Relaxed structures: ZrFeRhGa

In ZrFeRhGa, every Ga atom was replaced by In or Tl. Each began in the structure of ZrFeRhGa, and the atoms and the lattice relaxed within its symmetry.

ZrFeRhGa (F-43m), relaxed in PBEsol (GPAW):
{"group": "F-43m", "cell": {"a": 6.126}, "sites": [["Fe", "4c", 0.25, 0.25, 0.25], ["Ga", "4b", 0, 0, 0.5], ["Rh", "4d", 0.25, 0.25, 0.75], ["Zr", "4a", 0, 0, 0]]}

ZrFeRhGa (F-43m), relaxed in vdW-DF3-opt1 (Quantum ESPRESSO):
{"group": "F-43m", "cell": {"a": 6.129}, "sites": [["Fe", "4c", 0.25, 0.25, 0.25], ["Ga", "4b", 0, 0, 0.5], ["Rh", "4d", 0.25, 0.25, 0.75], ["Zr", "4a", 0, 0, 0]]}

ZrFeRhGa (F-43m), relaxed in SCAN (GPAW):
{"group": "F-43m", "cell": {"a": 6.143}, "sites": [["Fe", "4c", 0.25, 0.25, 0.25], ["Ga", "4b", 0, 0, 0.5], ["Rh", "4d", 0.25, 0.25, 0.75], ["Zr", "4a", 0, 0, 0]]}

ZrFeRhIn (F-43m), relaxed in PBEsol (GPAW):
{"group": "F-43m", "cell": {"a": 6.31}, "sites": [["Fe", "4c", 0.25, 0.25, 0.25], ["In", "4b", 0, 0, 0.5], ["Rh", "4d", 0.25, 0.25, 0.75], ["Zr", "4a", 0, 0, 0]]}

ZrFeRhTl (F-43m), relaxed in PBEsol (GPAW):
{"group": "F-43m", "cell": {"a": 6.357}, "sites": [["Fe", "4c", 0.25, 0.25, 0.25], ["Rh", "4d", 0.25, 0.25, 0.75], ["Tl", "4b", 0, 0, 0.5], ["Zr", "4a", 0, 0, 0]]}

ZrFeRhTl (F-43m), relaxed in vdW-DF3-opt1 (Quantum ESPRESSO):
{"group": "F-43m", "cell": {"a": 6.376}, "sites": [["Fe", "4c", 0.25, 0.25, 0.25], ["Rh", "4d", 0.25, 0.25, 0.75], ["Tl", "4b", 0, 0, 0.5], ["Zr", "4a", 0, 0, 0]]}

ZrFeRhTl (F-43m), relaxed in SCAN (GPAW):
{"group": "F-43m", "cell": {"a": 6.381}, "sites": [["Fe", "4c", 0.25, 0.25, 0.25], ["Rh", "4d", 0.25, 0.25, 0.75], ["Tl", "4b", 0, 0, 0.5], ["Zr", "4a", 0, 0, 0]]}
